Relaxed structures: Ga3AlP3As

Biaxial strain was applied to Ga3AlP3As in the (001) plane. Positive strain is tensile. Indices refer to the conventional cell of the ordered crystal (Cm). The atoms and the rest of the lattice relaxed, so that the only stress is the imposed one.

Ga3AlP3As (Cm), relaxed in PBE (VASP):
{"group": "Cm", "cell": {"a": 13.046, "b": 3.935, "c": 6.812, "beta": 100.02}, "sites": [["Al", "2a", 0.2528, 0.5, 0.2584], ["As", "2a", 0.1874, 0, 0.0629], ["Ga", "2a", 0.0015, 0.5, 0.5003], ["Ga", "2a", 0.251, 0, 0.7429], ["Ga", "2a", 0.4948, 0.5, 0.9985], ["P", "2a", 0.1878, 0.5, 0.5621], ["P", "2a", 0.4365, 0, 0.8096], ["P", "2a", 0.4382, 0.5, 0.3155]]}

Ga3AlP3As (Cm), relaxed in PBEsol+D3(BJ) (GPAW):
{"group": "Cm", "cell": {"a": 12.866, "b": 3.882, "c": 6.718, "beta": 100.01}, "sites": [["Al", "2a", 0.2528, 0.5, 0.2577], ["As", "2a", 0.1873, 0, 0.0629], ["Ga", "2a", 0.0014, 0.5, 0.5002], ["Ga", "2a", 0.2507, 0, 0.7436], ["Ga", "2a", 0.4952, 0.5, 0.9986], ["P", "2a", 0.1878, 0.5, 0.5617], ["P", "2a", 0.4367, 0, 0.8099], ["P", "2a", 0.4381, 0.5, 0.3154]]}

Ga3AlP3As (Cm), relaxed in PBE+D3 (CP2K):
{"group": "Cm", "cell": {"a": 12.991, "b": 3.919, "c": 6.783, "beta": 99.99}, "sites": [["Al", "2a", 0.2529, 0.5, 0.2605], ["As", "2a", 0.1873, 0, 0.0654], ["Ga", "2a", 0.0017, 0.5, 0.4974], ["Ga", "2a", 0.2511, 0, 0.7452], ["Ga", "2a", 0.4943, 0.5, 0.9962], ["P", "2a", 0.188, 0.5, 0.5639], ["P", "2a", 0.4367, 0, 0.8075], ["P", "2a", 0.438, 0.5, 0.3139]]}

Ga3AlP3As (Cm), +1% biaxial strain in the (001) plane, relaxed in PBE (VASP):
{"group": "Cm", "cell": {"a": 13.176, "b": 3.974, "c": 6.775, "beta": 100.49}, "sites": [["Al", "2a", 0.2531, 0.5, 0.258], ["As", "2a", 0.1872, 0, 0.0634], ["Ga", "2a", 0.0017, 0.5, 0.5001], ["Ga", "2a", 0.2511, 0, 0.7426], ["Ga", "2a", 0.495, 0.5, 0.9983], ["P", "2a", 0.1876, 0.5, 0.5621], ["P", "2a", 0.4363, 0, 0.8098], ["P", "2a", 0.438, 0.5, 0.3158]]}

Ga3AlP3As (Cm), +1% biaxial strain in the (001) plane, relaxed in PBE+D3 (CP2K):
{"group": "Cm", "cell": {"a": 13.119, "b": 3.958, "c": 6.745, "beta": 100.48}, "sites": [["Al", "2a", 0.2531, 0.5, 0.26], ["As", "2a", 0.1871, 0, 0.0658], ["Ga", "2a", 0.0019, 0.5, 0.4971], ["Ga", "2a", 0.2514, 0, 0.745], ["Ga", "2a", 0.4944, 0.5, 0.9961], ["P", "2a", 0.1879, 0.5, 0.564], ["P", "2a", 0.4365, 0, 0.8078], ["P", "2a", 0.4377, 0.5, 0.3142]]}

Ga3AlP3As (Cm), +2% biaxial strain in the (001) plane, relaxed in PBE (VASP):
{"group": "Cm", "cell": {"a": 13.307, "b": 4.013, "c": 6.74, "beta": 100.96}, "sites": [["Al", "2a", 0.2533, 0.5, 0.2577], ["As", "2a", 0.1871, 0, 0.0639], ["Ga", "2a", 0.0018, 0.5, 0.5], ["Ga", "2a", 0.2512, 0, 0.7422], ["Ga", "2a", 0.4952, 0.5, 0.9982], ["P", "2a", 0.1874, 0.5, 0.562], ["P", "2a", 0.4361, 0, 0.81], ["P", "2a", 0.4378, 0.5, 0.316]]}

Ga3AlP3As (Cm), +2% biaxial strain in the (001) plane, relaxed in PBE+D3 (CP2K):
{"group": "Cm", "cell": {"a": 13.249, "b": 3.998, "c": 6.709, "beta": 100.98}, "sites": [["Al", "2a", 0.2533, 0.5, 0.2595], ["As", "2a", 0.1869, 0, 0.0661], ["Ga", "2a", 0.0022, 0.5, 0.4971], ["Ga", "2a", 0.2516, 0, 0.7448], ["Ga", "2a", 0.4945, 0.5, 0.9959], ["P", "2a", 0.1878, 0.5, 0.5639], ["P", "2a", 0.4363, 0, 0.808], ["P", "2a", 0.4376, 0.5, 0.3146]]}

Ga3AlP3As (Cm), +3% biaxial strain in the (001) plane, relaxed in PBE (VASP):
{"group": "Cm", "cell": {"a": 13.437, "b": 4.053, "c": 6.706, "beta": 101.45}, "sites": [["Al", "2a", 0.2535, 0.5, 0.2574], ["As", "2a", 0.187, 0, 0.0643], ["Ga", "2a", 0.0019, 0.5, 0.4998], ["Ga", "2a", 0.2513, 0, 0.742], ["Ga", "2a", 0.4953, 0.5, 0.998], ["P", "2a", 0.1873, 0.5, 0.562], ["P", "2a", 0.436, 0, 0.8102], ["P", "2a", 0.4376, 0.5, 0.3163]]}

Ga3AlP3As (Cm), +3% biaxial strain in the (001) plane, relaxed in PBEsol+D3(BJ) (GPAW):
{"group": "Cm", "cell": {"a": 13.253, "b": 3.999, "c": 6.588, "beta": 101.66}, "sites": [["Al", "2a", 0.2536, 0.5, 0.2569], ["As", "2a", 0.1867, 0, 0.0645], ["Ga", "2a", 0.002, 0.5, 0.4995], ["Ga", "2a", 0.2512, 0, 0.7426], ["Ga", "2a", 0.4959, 0.5, 0.9976], ["P", "2a", 0.1871, 0.5, 0.5621], ["P", "2a", 0.4359, 0, 0.8105], ["P", "2a", 0.4375, 0.5, 0.3163]]}

Ga3AlP3As (Cm), +3% biaxial strain in the (001) plane, relaxed in PBE+D3 (CP2K):
{"group": "Cm", "cell": {"a": 13.38, "b": 4.037, "c": 6.674, "beta": 101.49}, "sites": [["Al", "2a", 0.2534, 0.5, 0.2588], ["As", "2a", 0.1868, 0, 0.0661], ["Ga", "2a", 0.0023, 0.5, 0.4975], ["Ga", "2a", 0.2518, 0, 0.7441], ["Ga", "2a", 0.4946, 0.5, 0.9962], ["P", "2a", 0.1876, 0.5, 0.5636], ["P", "2a", 0.4361, 0, 0.8085], ["P", "2a", 0.4374, 0.5, 0.3153]]}

Ga3AlP3As (Cm), +3% biaxial strain in the (001) plane, other dimensions held, relaxed in PBE (VASP):
{"group": "Cm", "cell": {"a": 13.437, "b": 4.053, "c": 6.818, "beta": 100.32}, "sites": [["Al", "2a", 0.2533, 0.5, 0.2575], ["As", "2a", 0.1872, 0, 0.0644], ["Ga", "2a", 0.0018, 0.5, 0.4996], ["Ga", "2a", 0.2512, 0, 0.7423], ["Ga", "2a", 0.4952, 0.5, 0.9979], ["P", "2a", 0.1876, 0.5, 0.5621], ["P", "2a", 0.4361, 0, 0.8101], ["P", "2a", 0.4376, 0.5, 0.316]]}

Ga3AlP3As (Cm), +3% biaxial strain in the (001) plane, other dimensions held, relaxed in PBE+D3 (CP2K):
{"group": "Cm", "cell": {"a": 13.379, "b": 4.037, "c": 6.789, "beta": 100.28}, "sites": [["Al", "2a", 0.2532, 0.5, 0.2592], ["As", "2a", 0.187, 0, 0.0665], ["Ga", "2a", 0.0021, 0.5, 0.4966], ["Ga", "2a", 0.2517, 0, 0.7448], ["Ga", "2a", 0.4944, 0.5, 0.9959], ["P", "2a", 0.1879, 0.5, 0.564], ["P", "2a", 0.4363, 0, 0.8082], ["P", "2a", 0.4374, 0.5, 0.3148]]}
